Relaxed structures: GdCo2Si2

A uniaxial stress strained GdCo2Si2 along [001]. Positive strain is tensile. Indices refer to the conventional cell of the ordered crystal (I4/mmm). The atoms and the rest of the lattice relaxed, so that the only stress is the imposed one.

GdCo2Si2 (I4/mmm), spin-polarized, relaxed in PBE (VASP):
{"group": "I4/mmm", "cell": {"a": 3.895, "c": 9.809}, "sites": [["Co", "4d", 0, 0.5, 0.25], ["Gd", "2a", 0, 0, 0], ["Si", "4e", 0, 0, 0.3707]]}

GdCo2Si2 (I4/mmm), -2.4% uniaxial strain along [001], spin-polarized, relaxed in PBE (VASP):
{"group": "I4/mmm", "cell": {"a": 3.923, "c": 9.574}, "sites": [["Co", "4d", 0, 0.5, 0.25], ["Gd", "2a", 0, 0, 0], ["Si", "4e", 0, 0, 0.3706]]}

GdCo2Si2 (I4/mmm), -1.2% uniaxial strain along [001], spin-polarized, relaxed in PBE (VASP):
{"group": "I4/mmm", "cell": {"a": 3.909, "c": 9.692}, "sites": [["Co", "4d", 0, 0.5, 0.25], ["Gd", "2a", 0, 0, 0], ["Si", "4e", 0, 0, 0.3707]]}

GdCo2Si2 (I4/mmm), +1.2% uniaxial strain along [001], spin-polarized, relaxed in PBE (VASP):
{"group": "I4/mmm", "cell": {"a": 3.882, "c": 9.927}, "sites": [["Co", "4d", 0, 0.5, 0.25], ["Gd", "2a", 0, 0, 0], ["Si", "4e", 0, 0, 0.3704]]}

GdCo2Si2 (I4/mmm), +2.4% uniaxial strain along [001], spin-polarized, relaxed in PBE (VASP):
{"group": "I4/mmm", "cell": {"a": 3.87, "c": 10.045}, "sites": [["Co", "4d", 0, 0.5, 0.25], ["Gd", "2a", 0, 0, 0], ["Si", "4e", 0, 0, 0.37]]}

GdCo2Si2 (I4/mmm), +2.4% uniaxial strain along [001], other dimensions held, spin-polarized, relaxed in PBE (VASP):
{"group": "I4/mmm", "cell": {"a": 3.895, "c": 10.045}, "sites": [["Co", "4d", 0, 0.5, 0.25], ["Gd", "2a", 0, 0, 0], ["Si", "4e", 0, 0, 0.3696]]}
